Relaxed structures: Sr3ZrTi2O9

Biaxial strain was applied to Sr3ZrTi2O9 in the (001) plane. Positive strain is tensile. The atoms and the rest of the lattice relaxed, so that the only stress is the imposed one.

Sr3ZrTi2O9 (P4/mmm), +0.8% biaxial strain in the (001) plane, relaxed in PBE (Quantum ESPRESSO):
{"group": "P4/mmm", "cell": {"a": 4.068, "c": 11.958}, "sites": [["O", "1c", 0.5, 0.5, 0], ["O", "2e", 0, 0.5, 0.5], ["O", "2h", 0.5, 0.5, 0.3229], ["O", "4i", 0, 0.5, 0.1622], ["Sr", "1a", 0, 0, 0], ["Sr", "2g", 0, 0, 0.3204], ["Ti", "2h", 0.5, 0.5, 0.1624], ["Zr", "1d", 0.5, 0.5, 0.5]]}

Sr3ZrTi2O9 (P4/mmm), +1.6% biaxial strain in the (001) plane, relaxed in PBE (Quantum ESPRESSO):
{"group": "P4/mmm", "cell": {"a": 4.101, "c": 11.911}, "sites": [["O", "1c", 0.5, 0.5, 0], ["O", "2e", 0, 0.5, 0.5], ["O", "2h", 0.5, 0.5, 0.3228], ["O", "4i", 0, 0.5, 0.1622], ["Sr", "1a", 0, 0, 0], ["Sr", "2g", 0, 0, 0.3203], ["Ti", "2h", 0.5, 0.5, 0.1624], ["Zr", "1d", 0.5, 0.5, 0.5]]}

Sr3ZrTi2O9 (P4/mmm), +2.4% biaxial strain in the (001) plane, relaxed in PBE (Quantum ESPRESSO):
{"group": "P4/mmm", "cell": {"a": 4.133, "c": 11.866}, "sites": [["O", "1c", 0.5, 0.5, 0], ["O", "2e", 0, 0.5, 0.5], ["O", "2h", 0.5, 0.5, 0.3228], ["O", "4i", 0, 0.5, 0.1622], ["Sr", "1a", 0, 0, 0], ["Sr", "2g", 0, 0, 0.3202], ["Ti", "2h", 0.5, 0.5, 0.1624], ["Zr", "1d", 0.5, 0.5, 0.5]]}

Sr3ZrTi2O9 (P4/mmm), +2.4% biaxial strain in the (001) plane, other dimensions held, relaxed in PBE (Quantum ESPRESSO):
{"group": "P4/mmm", "cell": {"a": 4.133, "c": 12.009}, "sites": [["O", "1c", 0.5, 0.5, 0], ["O", "2e", 0, 0.5, 0.5], ["O", "2h", 0.5, 0.5, 0.3226], ["O", "4i", 0, 0.5, 0.1622], ["Sr", "1a", 0, 0, 0], ["Sr", "2g", 0, 0, 0.3196], ["Ti", "2h", 0.5, 0.5, 0.1624], ["Zr", "1d", 0.5, 0.5, 0.5]]}
